Relaxed structures: Ru3Rh2

Shear strain was applied to Ru3Rh2 between [001] and [010]. The strain is the decrease of the right angle between them, in hundredths of a radian. Indices refer to the conventional cell of the ordered crystal (C2/m). On the hexagonal axes of the simpler crystal in which Ru and Rh aren't told apart, [001] is of the type <10-11> and [010] is of the type <11-20>. Only the atoms relaxed in the strained cells.

Ru3Rh2 (C2/m), +2.25% shear strain between [001] and [010], relaxed in PBE (VASP):
{"group": "P-1", "cell": {"a": 2.72, "b": 6.392, "c": 8.408, "alpha": 105.77, "beta": 98.95, "gamma": 91.29}, "sites": [["Rh", "2i", 0.2171, 0.3166, 0.4355], ["Rh", "2i", 0.4133, 0.9203, 0.8345], ["Ru", "2i", 0.0182, 0.7108, 0.0331], ["Ru", "2i", 0.1843, 0.8837, 0.3662], ["Ru", "2i", 0.3873, 0.4808, 0.7688]]}

Ru3Rh2 (C2/m), +4.5% shear strain between [001] and [010], relaxed in PBE (VASP):
{"group": "P-1", "cell": {"a": 2.721, "b": 6.393, "c": 8.4, "alpha": 105.58, "beta": 98.6, "gamma": 92.58}, "sites": [["Rh", "2i", 0.2165, 0.3164, 0.4357], ["Rh", "2i", 0.4091, 0.9202, 0.8345], ["Ru", "2i", 0.0203, 0.7105, 0.0334], ["Ru", "2i", 0.1852, 0.884, 0.3662], ["Ru", "2i", 0.3902, 0.4811, 0.7689]]}

Ru3Rh2 (C2/m), +6.75% shear strain between [001] and [010], relaxed in PBE (VASP):
{"group": "P-1", "cell": {"a": 2.722, "b": 6.395, "c": 8.392, "alpha": 105.38, "beta": 98.25, "gamma": 93.87}, "sites": [["Rh", "2i", 0.2162, 0.3161, 0.436], ["Rh", "2i", 0.4042, 0.9202, 0.8345], ["Ru", "2i", 0.0231, 0.7101, 0.0338], ["Ru", "2i", 0.1858, 0.8846, 0.3661], ["Ru", "2i", 0.3934, 0.4816, 0.769]]}
